Relaxed structures: AlN

Superlattices of AlN and GaN were built with (110) interfaces. Each has n planes of Al and then n of Ga, and n was varied. Each stands free: its atoms and lattice relaxed, so the two kinds of layer share one in-plane lattice. The two pure crystals are given unstrained, in the same structure.

AlGaN2 (P-4m2), 1 + 1 superlattice, relaxed in PBE (VASP):
{"group": "P-4m2", "cell": {"a": 3.168, "c": 4.462}, "sites": [["Al", "1c", 0.5, 0.5, 0.5], ["Ga", "1a", 0, 0, 0], ["N", "2g", 0, 0.5, 0.7381]]}

AlGaN2 (Pmn21), 2 + 2 superlattice, relaxed in PBE (VASP):
{"group": "Pmn2_1", "cell": {"a": 3.164, "b": 6.329, "c": 4.474}, "sites": [["Al", "2a", 0, 0.3782, 0.9996], ["Ga", "2a", 0, 0.8718, 0.0004], ["N", "2a", 0, 0.1315, 0.2409], ["N", "2a", 0, 0.6177, 0.2591]]}

AlGaN2 (Pmm2), 3 + 3 superlattice, relaxed in PBE (VASP):
{"group": "Pmm2", "cell": {"a": 3.163, "b": 9.498, "c": 4.473}, "sites": [["Al", "1a", 0, 0, 0.9992], ["Al", "2h", 0.5, 0.1622, 0.4998], ["Ga", "1d", 0.5, 0.5, 0.5001], ["Ga", "2g", 0, 0.3289, 0.0002], ["N", "1b", 0, 0.5, 0.7561], ["N", "1c", 0.5, 0, 0.2445], ["N", "2g", 0, 0.1601, 0.7411], ["N", "2h", 0.5, 0.327, 0.2589]]}

AlGaN2 (Pmn21), 4 + 4 superlattice, relaxed in PBE (VASP):
{"group": "Pmn2_1", "cell": {"a": 3.163, "b": 12.667, "c": 4.472}, "sites": [["Al", "2a", 0, 0.3173, 0.0004], ["Al", "2a", 0, 0.5607, 0.0015], ["Ga", "2a", 0, 0.0644, 0.9991], ["Ga", "2a", 0, 0.8077, 0.9996], ["N", "2a", 0, 0.1939, 0.2411], ["N", "2a", 0, 0.4387, 0.2553], ["N", "2a", 0, 0.6809, 0.2589], ["N", "2a", 0, 0.9362, 0.244]]}
